Relaxed structures: Ca2Nb2O7

In Ca2Nb2O7, one Ca atom in 6 was replaced by Na, In or Bi. All runs used one cell of 33 atoms, in which the atoms and the lattice relaxed.

Ca2Nb2O7 (C2/m), relaxed in r2SCAN+D3(BJ):
{"group": "C2/m", "cell": {"a": 6.789, "b": 9.57, "c": 5.454, "beta": 100.86}, "sites": [["Ca", "4g", 0, 0.3115, 0], ["Nb", "4i", 0.2463, 0.5, 0.605], ["O", "2c", 0, 0, 0.5], ["O", "4i", 0.0676, 0.5, 0.2897], ["O", "8j", 0.2306, 0.1604, 0.209]]}

Na substituting for Ca in Ca2Nb2O7 (C2/m), 1 in 6, spin-polarized, relaxed in r2SCAN:
{"group": "C2", "cell": {"a": 13.979, "b": 9.622, "c": 7.891, "beta": 94.26}, "sites": [["Ca", "2b", 0, 0.0176, 0.5], ["Ca", "4c", 0.1654, 0.5223, 0.831], ["Ca", "4c", 0.1668, 0.1457, 0.8325], ["Na", "2b", 0, 0.6439, 0.5], ["Nb", "4c", 0.0475, 0.3305, 0.1995], ["Nb", "4c", 0.1208, 0.8345, 0.1325], ["Nb", "4c", 0.2117, 0.8352, 0.5272], ["O", "2a", 0, 0.8358, 0], ["O", "4c", 0.006, 0.1705, 0.7232], ["O", "4c", 0.0065, 0.4893, 0.7253], ["O", "4c", 0.079, 0.8367, 0.3576], ["O", "4c", 0.0919, 0.3326, 0.9748], ["O", "4c", 0.1597, 0.9935, 0.6122], ["O", "4c", 0.1655, 0.6732, 0.6095], ["O", "4c", 0.1671, 0.3338, 0.3345], ["O", "4c", 0.1739, 0.6751, 0.0538], ["O", "4c", 0.1747, 0.9939, 0.0553], ["O", "4c", 0.239, 0.3342, 0.6931]]}

Na substituting for Ca in Ca2Nb2O7 (C2/m), 1 in 6, spin-polarized, relaxed in PBEsol:
{"group": "C2", "cell": {"a": 13.924, "b": 9.623, "c": 7.852, "beta": 94.62}, "sites": [["Ca", "2b", 0, 0.0172, 0.5], ["Ca", "4c", 0.1655, 0.5215, 0.831], ["Ca", "4c", 0.1669, 0.1464, 0.8325], ["Na", "2b", 0, 0.6439, 0.5], ["Nb", "4c", 0.0462, 0.3314, 0.1996], ["Nb", "4c", 0.1218, 0.8346, 0.1326], ["Nb", "4c", 0.2112, 0.8341, 0.5279], ["O", "2a", 0, 0.836, 0], ["O", "4c", 0.0069, 0.1717, 0.7205], ["O", "4c", 0.0073, 0.4905, 0.7265], ["O", "4c", 0.0791, 0.8382, 0.3579], ["O", "4c", 0.0919, 0.3319, 0.9746], ["O", "4c", 0.159, 0.9916, 0.6158], ["O", "4c", 0.1662, 0.3348, 0.3362], ["O", "4c", 0.1663, 0.6722, 0.6103], ["O", "4c", 0.174, 0.6749, 0.0522], ["O", "4c", 0.175, 0.994, 0.0537], ["O", "4c", 0.2396, 0.3335, 0.6945]]}

Na substituting for Ca in Ca2Nb2O7 (C2/m), 1 in 6, spin-polarized, relaxed in r2SCAN+D3(BJ):
{"group": "C2", "cell": {"a": 13.925, "b": 9.54, "c": 7.892, "beta": 94.14}, "sites": [["Ca", "2b", 0, 0.0182, 0.5], ["Ca", "4c", 0.1653, 0.523, 0.831], ["Ca", "4c", 0.1667, 0.145, 0.8328], ["Na", "2b", 0, 0.6436, 0.5], ["Nb", "4c", 0.0476, 0.3311, 0.1987], ["Nb", "4c", 0.1204, 0.8343, 0.1336], ["Nb", "4c", 0.212, 0.835, 0.5266], ["O", "2a", 0, 0.8356, 0], ["O", "4c", 0.0058, 0.1696, 0.7242], ["O", "4c", 0.0062, 0.4912, 0.7256], ["O", "4c", 0.0784, 0.8361, 0.3584], ["O", "4c", 0.0922, 0.3331, 0.9742], ["O", "4c", 0.1597, 0.9946, 0.6112], ["O", "4c", 0.1655, 0.6714, 0.6079], ["O", "4c", 0.1673, 0.3338, 0.3341], ["O", "4c", 0.1738, 0.6737, 0.055], ["O", "4c", 0.1744, 0.9952, 0.057], ["O", "4c", 0.2388, 0.3341, 0.6934]]}

In substituting for Ca in Ca2Nb2O7 (C2/m), 1 in 6, relaxed in r2SCAN:
{"group": "C2", "cell": {"a": 13.895, "b": 9.586, "c": 7.859, "beta": 93.81}, "sites": [["Ca", "2b", 0, 0.0224, 0.5], ["Ca", "4c", 0.1658, 0.1462, 0.835], ["Ca", "4c", 0.1662, 0.5219, 0.8305], ["In", "2b", 0, 0.6442, 0.5], ["Nb", "4c", 0.0486, 0.3341, 0.1998], ["Nb", "4c", 0.1201, 0.8329, 0.1343], ["Nb", "4c", 0.2109, 0.8336, 0.532], ["O", "2a", 0, 0.8326, 0], ["O", "4c", 0.004, 0.4957, 0.7111], ["O", "4c", 0.0057, 0.1739, 0.7239], ["O", "4c", 0.0713, 0.8283, 0.3593], ["O", "4c", 0.0917, 0.3383, 0.9726], ["O", "4c", 0.1506, 0.6722, 0.6067], ["O", "4c", 0.1591, 0.9951, 0.6099], ["O", "4c", 0.1705, 0.3277, 0.3279], ["O", "4c", 0.1732, 0.9945, 0.0591], ["O", "4c", 0.1745, 0.6743, 0.0534], ["O", "4c", 0.2412, 0.3318, 0.6906]]}

In substituting for Ca in Ca2Nb2O7 (C2/m), 1 in 6, relaxed in PBEsol:
{"group": "C2", "cell": {"a": 13.848, "b": 9.59, "c": 7.825, "beta": 94.18}, "sites": [["Ca", "2b", 0, 0.0213, 0.5], ["Ca", "4c", 0.166, 0.1468, 0.8344], ["Ca", "4c", 0.1662, 0.5213, 0.8314], ["In", "2b", 0, 0.6435, 0.5], ["Nb", "4c", 0.0476, 0.3331, 0.1996], ["Nb", "4c", 0.1211, 0.8334, 0.1339], ["Nb", "4c", 0.2105, 0.8342, 0.5313], ["O", "2a", 0, 0.833, 0], ["O", "4c", 0.0053, 0.4943, 0.7126], ["O", "4c", 0.006, 0.1728, 0.7229], ["O", "4c", 0.0727, 0.8299, 0.3598], ["O", "4c", 0.0917, 0.337, 0.9723], ["O", "4c", 0.1521, 0.673, 0.6088], ["O", "4c", 0.1591, 0.9954, 0.611], ["O", "4c", 0.1696, 0.3286, 0.3294], ["O", "4c", 0.1738, 0.9944, 0.0565], ["O", "4c", 0.1748, 0.6745, 0.0522], ["O", "4c", 0.2411, 0.3324, 0.6921]]}

In substituting for Ca in Ca2Nb2O7 (C2/m), 1 in 6, relaxed in r2SCAN+D3(BJ):
{"group": "C2", "cell": {"a": 13.844, "b": 9.514, "c": 7.858, "beta": 93.73}, "sites": [["Ca", "2b", 0, 0.0231, 0.5], ["Ca", "4c", 0.1658, 0.1456, 0.8351], ["Ca", "4c", 0.1663, 0.5226, 0.8304], ["In", "2b", 0, 0.6442, 0.5], ["Nb", "4c", 0.0488, 0.334, 0.1989], ["Nb", "4c", 0.1198, 0.8329, 0.1352], ["Nb", "4c", 0.2113, 0.8337, 0.5315], ["O", "2a", 0, 0.8325, 0], ["O", "4c", 0.0037, 0.4967, 0.7113], ["O", "4c", 0.0054, 0.1725, 0.7251], ["O", "4c", 0.0707, 0.8281, 0.3599], ["O", "4c", 0.0919, 0.3386, 0.9717], ["O", "4c", 0.1506, 0.671, 0.6055], ["O", "4c", 0.1593, 0.9966, 0.6085], ["O", "4c", 0.1707, 0.3274, 0.327], ["O", "4c", 0.173, 0.9958, 0.0603], ["O", "4c", 0.1743, 0.673, 0.0546], ["O", "4c", 0.2408, 0.3317, 0.691]]}

Bi substituting for Ca in Ca2Nb2O7 (C2/m), 1 in 6, spin-polarized, relaxed in r2SCAN:
{"group": "C2", "cell": {"a": 13.961, "b": 9.726, "c": 7.859, "beta": 94.25}, "sites": [["Bi", "2b", 0, 0.637, 0.5], ["Ca", "2b", 0, 0.018, 0.5], ["Ca", "4c", 0.1683, 0.1471, 0.8309], ["Ca", "4c", 0.1684, 0.522, 0.8351], ["Nb", "4c", 0.0413, 0.3254, 0.1916], ["Nb", "4c", 0.1211, 0.8364, 0.1317], ["Nb", "4c", 0.218, 0.837, 0.5359], ["O", "2a", 0, 0.8343, 0], ["O", "4c", 0.0049, 0.1641, 0.7283], ["O", "4c", 0.0102, 0.4894, 0.7151], ["O", "4c", 0.0755, 0.8362, 0.356], ["O", "4c", 0.095, 0.3366, 0.9707], ["O", "4c", 0.1617, 0.9936, 0.6109], ["O", "4c", 0.1621, 0.6746, 0.6104], ["O", "4c", 0.1631, 0.3354, 0.3334], ["O", "4c", 0.1737, 0.6778, 0.0539], ["O", "4c", 0.1739, 0.9939, 0.0515], ["O", "4c", 0.2406, 0.3359, 0.6916]]}

Bi substituting for Ca in Ca2Nb2O7 (C2/m), 1 in 6, spin-polarized, relaxed in PBEsol:
{"group": "C2", "cell": {"a": 13.89, "b": 9.732, "c": 7.823, "beta": 94.44}, "sites": [["Bi", "2b", 0, 0.6383, 0.5], ["Ca", "2b", 0, 0.019, 0.5], ["Ca", "4c", 0.1674, 0.1479, 0.8315], ["Ca", "4c", 0.1682, 0.5204, 0.8356], ["Nb", "4c", 0.0435, 0.3266, 0.1953], ["Nb", "4c", 0.1224, 0.8354, 0.1312], ["Nb", "4c", 0.2147, 0.8381, 0.5332], ["O", "2a", 0, 0.8329, 0], ["O", "4c", 0.0049, 0.1661, 0.7259], ["O", "4c", 0.0105, 0.4885, 0.7159], ["O", "4c", 0.0764, 0.8365, 0.3582], ["O", "4c", 0.0938, 0.3345, 0.9722], ["O", "4c", 0.1606, 0.9948, 0.6127], ["O", "4c", 0.1616, 0.6756, 0.6137], ["O", "4c", 0.164, 0.336, 0.3348], ["O", "4c", 0.1743, 0.6768, 0.0523], ["O", "4c", 0.1744, 0.9925, 0.0486], ["O", "4c", 0.2406, 0.3352, 0.6942]]}

Bi substituting for Ca in Ca2Nb2O7 (C2/m), 1 in 6, spin-polarized, relaxed in r2SCAN+D3(BJ):
{"group": "C2", "cell": {"a": 13.911, "b": 9.661, "c": 7.856, "beta": 94.16}, "sites": [["Bi", "2b", 0, 0.6372, 0.5], ["Ca", "2b", 0, 0.0187, 0.5], ["Ca", "4c", 0.1684, 0.1466, 0.8308], ["Ca", "4c", 0.1684, 0.5226, 0.8352], ["Nb", "4c", 0.041, 0.325, 0.1905], ["Nb", "4c", 0.1209, 0.8365, 0.1324], ["Nb", "4c", 0.2185, 0.8371, 0.5355], ["O", "2a", 0, 0.8343, 0], ["O", "4c", 0.0047, 0.1622, 0.7298], ["O", "4c", 0.0102, 0.4901, 0.7165], ["O", "4c", 0.075, 0.836, 0.3567], ["O", "4c", 0.0956, 0.3364, 0.9702], ["O", "4c", 0.162, 0.995, 0.6096], ["O", "4c", 0.1624, 0.674, 0.61], ["O", "4c", 0.1627, 0.3355, 0.3336], ["O", "4c", 0.1734, 0.6768, 0.0549], ["O", "4c", 0.1738, 0.995, 0.0522], ["O", "4c", 0.2404, 0.336, 0.692]]}
